Relaxed structures: Sn3PbS2Se2

Biaxial strain was applied to a sheet of Sn3PbS2Se2 in its plane. Positive strain is tensile. Only the atoms relaxed in the strained cells.

A sheet of Sn3PbS2Se2, +1.5% biaxial strain in its plane, relaxed in PBEsol (GPAW):
8
Lattice="4.3227 4.2081 0 -4.3227 4.2081 0 0 0 15.8946" pbc="T T F"
Sn -2.73 4.227 6.567
Sn 1.593 4.189 6.567
S -0.955 2.104 6.76
S -0.966 6.312 6.759
Se -3.074 4.242 9.228
Se 1.249 4.174 9.228
Sn -0.736 2.104 9.291
Pb -0.77 6.312 9.402

A sheet of Sn3PbS2Se2, +3% biaxial strain in its plane, relaxed in PBEsol (GPAW):
8
Lattice="4.3866 4.2703 0 -4.3866 4.2703 0 0 0 15.8946" pbc="T T F"
Sn -2.745 4.287 6.581
Sn 1.642 4.254 6.581
S -1.011 6.405 6.744
S -1.008 2.135 6.766
Se 1.246 4.222 9.235
Se -3.14 4.318 9.235
Sn -0.711 2.135 9.289
Pb -0.756 6.405 9.373

A sheet of Sn3PbS2Se2, +4.5% biaxial strain in its plane, relaxed in PBEsol (GPAW):
8
Lattice="4.4504 4.3324 0 -4.4504 4.3324 0 0 0 15.8946" pbc="T T F"
Sn -2.759 4.347 6.592
Sn 1.691 4.318 6.592
S -1.056 6.499 6.737
S -1.06 2.166 6.775
Se 1.241 4.272 9.235
Se -3.209 4.393 9.235
Sn -0.686 2.166 9.287
Pb -0.74 6.499 9.352
